Relaxed structures: Sb

Hydrostatic pressure was applied to Sb. The atoms and the lattice relaxed at each pressure.

Sb (R-3m), at 4 GPa, relaxed in PBEsol (VASP):
{"group": "R-3m", "cell": {"a": 4.259, "c": 10.579}, "sites": [["Sb", "6c", 0, 0, 0.2599]]}
